Relaxed structures: Si

In pure Si, one Si atom in 32 (site 2 of 2) was replaced by Al, Ge or As. All runs used one cell of 32 atoms, in which the atoms and the lattice relaxed.

Si (R-3), relaxed in LDA (CP2K):
{"group": "R-3", "cell": {"a": 9.317, "c": 5.568}, "sites": [["Si", "6c", 0, 0, 0.2843], ["Si", "18f", 0.0354, 0.7689, 0.245]]}

Al substituting for Si (site 2 of 2) in Si (R-3), 1 in 32, relaxed in r2SCAN (VASP):
{"group": "R3", "cell": {"a": 9.436, "c": 22.669}, "sites": [["Al", "3a", 0, 0, 0.1813], ["Si", "3a", 0, 0, 0.0692], ["Si", "3a", 0, 0, 0.3199], ["Si", "3a", 0, 0, 0.4264], ["Si", "3a", 0, 0, 0.5713], ["Si", "3a", 0, 0, 0.6778], ["Si", "3a", 0, 0, 0.8224], ["Si", "3a", 0, 0, 0.9296], ["Si", "9b", 0.0285, 0.2656, 0.5619], ["Si", "9b", 0.0331, 0.2654, 0.3126], ["Si", "9b", 0.0366, 0.266, 0.0629], ["Si", "9b", 0.0397, 0.2692, 0.8129], ["Si", "9b", 0.09, 0.6957, 0.8553], ["Si", "9b", 0.0998, 0.6971, 0.1039], ["Si", "9b", 0.1019, 0.7016, 0.3536], ["Si", "9b", 0.1068, 0.7078, 0.6042]]}

Al substituting for Si (site 2 of 2) in Si (R-3), 1 in 32, relaxed in PBEsol (VASP):
{"group": "R3", "cell": {"a": 9.383, "c": 22.451}, "sites": [["Al", "3a", 0, 0, 0.1816], ["Si", "3a", 0, 0, 0.0679], ["Si", "3a", 0, 0, 0.3194], ["Si", "3a", 0, 0, 0.4273], ["Si", "3a", 0, 0, 0.5706], ["Si", "3a", 0, 0, 0.6788], ["Si", "3a", 0, 0, 0.8217], ["Si", "3a", 0, 0, 0.9307], ["Si", "9b", 0.027, 0.2642, 0.5597], ["Si", "9b", 0.0321, 0.2643, 0.3106], ["Si", "9b", 0.038, 0.2664, 0.0612], ["Si", "9b", 0.041, 0.2691, 0.811], ["Si", "9b", 0.0899, 0.6949, 0.8576], ["Si", "9b", 0.0997, 0.696, 0.1059], ["Si", "9b", 0.1032, 0.7029, 0.3553], ["Si", "9b", 0.1086, 0.7101, 0.6062]]}

Al substituting for Si (site 2 of 2) in Si (R-3), 1 in 32, relaxed in LDA (CP2K):
{"group": "R3", "cell": {"a": 9.324, "c": 22.316}, "sites": [["Al", "3a", 0, 0, 0.1817], ["Si", "3a", 0, 0, 0.0684], ["Si", "3a", 0, 0, 0.3194], ["Si", "3a", 0, 0, 0.4272], ["Si", "3a", 0, 0, 0.5707], ["Si", "3a", 0, 0, 0.6786], ["Si", "3a", 0, 0, 0.8217], ["Si", "3a", 0, 0, 0.9305], ["Si", "9b", 0.0279, 0.2646, 0.5604], ["Si", "9b", 0.0322, 0.2644, 0.3111], ["Si", "9b", 0.0376, 0.2662, 0.0617], ["Si", "9b", 0.04, 0.2688, 0.8114], ["Si", "9b", 0.0905, 0.6954, 0.8569], ["Si", "9b", 0.0997, 0.696, 0.1054], ["Si", "9b", 0.1029, 0.7026, 0.3548], ["Si", "9b", 0.1077, 0.7087, 0.6057]]}

Ge substituting for Si (site 2 of 2) in Si (R-3), 1 in 32, relaxed in LDA (CP2K):
{"group": "R3", "cell": {"a": 9.332, "c": 22.293}, "sites": [["Ge", "3a", 0, 0, 0.1795], ["Si", "3a", 0, 0, 0.0693], ["Si", "3a", 0, 0, 0.3215], ["Si", "3a", 0, 0, 0.429], ["Si", "3a", 0, 0, 0.5712], ["Si", "3a", 0, 0, 0.679], ["Si", "3a", 0, 0, 0.8212], ["Si", "3a", 0, 0, 0.9293], ["Si", "9b", 0.0342, 0.2661, 0.5613], ["Si", "9b", 0.0344, 0.2657, 0.8112], ["Si", "9b", 0.0351, 0.2658, 0.3114], ["Si", "9b", 0.0358, 0.2667, 0.0613], ["Si", "9b", 0.0991, 0.7037, 0.8552], ["Si", "9b", 0.1022, 0.7016, 0.1052], ["Si", "9b", 0.1028, 0.7026, 0.3553], ["Si", "9b", 0.1037, 0.7039, 0.6057]]}

As substituting for Si (site 2 of 2) in Si (R-3), 1 in 32, relaxed in r2SCAN (VASP):
{"group": "R3", "cell": {"a": 9.448, "c": 22.664}, "sites": [["As", "3a", 0, 0, 0.1789], ["Si", "3a", 0, 0, 0.0699], ["Si", "3a", 0, 0, 0.3225], ["Si", "3a", 0, 0, 0.4283], ["Si", "3a", 0, 0, 0.5719], ["Si", "3a", 0, 0, 0.6783], ["Si", "3a", 0, 0, 0.8221], ["Si", "3a", 0, 0, 0.9288], ["Si", "9b", 0.0329, 0.2656, 0.3129], ["Si", "9b", 0.0331, 0.266, 0.5628], ["Si", "9b", 0.0336, 0.2662, 0.813], ["Si", "9b", 0.0362, 0.2681, 0.0634], ["Si", "9b", 0.0938, 0.7027, 0.853], ["Si", "9b", 0.1012, 0.6993, 0.1032], ["Si", "9b", 0.1024, 0.7036, 0.6046], ["Si", "9b", 0.1036, 0.7036, 0.3535]]}

As substituting for Si (site 2 of 2) in Si (R-3), 1 in 32, relaxed in PBEsol (VASP):
{"group": "R3", "cell": {"a": 9.403, "c": 22.404}, "sites": [["As", "3a", 0, 0, 0.1788], ["Si", "3a", 0, 0, 0.068], ["Si", "3a", 0, 0, 0.3218], ["Si", "3a", 0, 0, 0.4293], ["Si", "3a", 0, 0, 0.5712], ["Si", "3a", 0, 0, 0.6793], ["Si", "3a", 0, 0, 0.8213], ["Si", "3a", 0, 0, 0.9295], ["Si", "9b", 0.0334, 0.2652, 0.3109], ["Si", "9b", 0.0335, 0.2655, 0.811], ["Si", "9b", 0.0343, 0.2659, 0.561], ["Si", "9b", 0.0364, 0.2678, 0.0613], ["Si", "9b", 0.0955, 0.7036, 0.855], ["Si", "9b", 0.1022, 0.7001, 0.1052], ["Si", "9b", 0.1029, 0.7035, 0.6068], ["Si", "9b", 0.1044, 0.7042, 0.3556]]}

As substituting for Si (site 2 of 2) in Si (R-3), 1 in 32, relaxed in LDA (CP2K):
{"group": "R3", "cell": {"a": 9.344, "c": 22.279}, "sites": [["As", "3a", 0, 0, 0.1795], ["Si", "3a", 0, 0, 0.0687], ["Si", "3a", 0, 0, 0.3215], ["Si", "3a", 0, 0, 0.4288], ["Si", "3a", 0, 0, 0.5714], ["Si", "3a", 0, 0, 0.6793], ["Si", "3a", 0, 0, 0.8213], ["Si", "3a", 0, 0, 0.9294], ["Si", "9b", 0.0328, 0.265, 0.3114], ["Si", "9b", 0.0336, 0.2657, 0.8116], ["Si", "9b", 0.0338, 0.2658, 0.5615], ["Si", "9b", 0.0368, 0.2679, 0.0621], ["Si", "9b", 0.0944, 0.703, 0.8544], ["Si", "9b", 0.1018, 0.6991, 0.1046], ["Si", "9b", 0.1029, 0.7035, 0.6061], ["Si", "9b", 0.1044, 0.7043, 0.3549]]}
